Relaxed structures: GeSb2Se2Te2

Films of GeSb2Se2Te2 with (10-11) faces were cut to different thicknesses. Each has the bulk's composition, and bare surfaces. Indices refer to the conventional cell of the ordered crystal (R-3m). The in-plane lattice was held at the bulk's, and all atoms relaxed.

GeSb2Se2Te2 (R-3m), relaxed in LDA (CP2K):
{"group": "R-3m", "cell": {"a": 4.091, "c": 37.794}, "sites": [["Ge", "3a", 0, 0, 0], ["Sb", "6c", 0, 0, 0.1374], ["Se", "6c", 0, 0, 0.2953], ["Te", "6c", 0, 0, 0.4236]]}

The (10-11) surface of GeSb2Se2Te2 (R-3m), 3.5 Å film, relaxed in r2SCAN (VASP):
7
Lattice="13.0136 -0.0039 0 -0.6615 4.1003 0 0 0 15.9955" pbc="T T F"
Te 8.051 3.402 6.201
Sb 6.481 1.046 6.922
Se 10.368 3.776 7.535
Ge 12.353 1.993 7.998
Se 1.324 0.214 8.461
Sb 5.211 2.944 9.073
Te 3.641 0.587 9.794

The (10-11) surface of GeSb2Se2Te2 (R-3m), 3.5 Å film, relaxed in PBEsol (VASP):
7
Lattice="12.8754 0.0007 0 -0.6531 4.0478 0 0 0 15.9955" pbc="T T F"
Te 7.949 3.359 6.19
Sb 6.373 1.028 6.924
Se 10.265 3.733 7.509
Ge 12.222 1.972 7.998
Se 1.304 0.21 8.486
Sb 5.196 2.915 9.071
Te 3.62 0.584 9.805

The (10-11) surface of GeSb2Se2Te2 (R-3m), 3.5 Å film, relaxed in LDA (CP2K):
7
Lattice="12.8144 -0.0045 0 -0.6516 4.0388 0 0 0 15.9955" pbc="T T F"
Te 7.922 3.35 6.177
Sb 6.379 1.029 6.942
Se 10.252 3.726 7.531
Ge 12.163 1.962 7.998
Se 1.261 0.203 8.464
Sb 5.133 2.9 9.054
Te 3.59 0.579 9.819

The (10-11) surface of GeSb2Se2Te2 (R-3m), 7.1 Å film, relaxed in r2SCAN (VASP):
14
Lattice="13.0136 -0.0039 0 -0.6615 4.1003 0 0 0 19.5315" pbc="T T F"
Te 7.577 3.326 6.297
Sb 6.008 0.969 6.45
Se 1.911 0.308 7.645
Ge -0.272 2.06 8.354
Sb 4.56 2.839 8.714
Se 10.57 3.809 8.834
Te 8.598 1.387 9.694
Te 3.095 0.499 9.838
Se 0.461 2.178 10.698
Sb 6.47 3.147 10.817
Ge 11.303 3.927 11.177
Se 9.781 1.578 11.887
Sb 5.684 0.917 13.082
Te 3.454 2.661 13.235

The (10-11) surface of GeSb2Se2Te2 (R-3m), 7.1 Å film, relaxed in LDA (CP2K):
14
Lattice="12.8144 -0.0045 0 -0.6516 4.0388 0 0 0 19.5315" pbc="T T F"
Te 7.354 3.259 6.505
Sb 5.709 0.921 6.681
Se 1.884 0.304 7.786
Ge -0.177 2.043 8.419
Se 10.407 3.751 8.742
Sb 4.392 2.781 8.811
Te 8.548 1.379 9.44
Te 2.965 0.478 10.091
Sb 6.469 3.116 10.72
Se 0.455 2.145 10.789
Ge 11.039 3.853 11.112
Se 9.63 1.554 11.745
Sb 5.805 0.936 12.85
Te 3.507 2.638 13.026

The (10-11) surface of GeSb2Se2Te2 (R-3m), 10.6 Å film, relaxed in LDA (CP2K):
21
Lattice="12.8144 -0.0045 0 -0.6516 4.0388 0 0 0 23.0675" pbc="T T F"
Te 8.446 3.435 6.153
Sb 7.221 1.165 7.254
Se 1.414 0.228 7.504
Ge 12.255 1.977 8.293
Sb 4.406 2.783 8.391
Se 10.214 3.72 9.191
Te 2.951 0.476 9.537
Te 8.506 1.372 9.868
Se 0.534 2.158 10.531
Sb 6.147 3.064 10.646
Ge 11.513 3.929 11.534
Sb 4.715 0.761 12.422
Se 10.328 1.666 12.536
Te 2.357 2.452 13.199
Te 7.911 3.348 13.53
Se 0.649 0.105 13.876
Sb 6.457 1.042 14.677
Ge 11.422 1.843 14.774
Se 9.449 3.596 15.564
Sb 3.642 2.66 15.813
Te 2.416 0.39 16.915
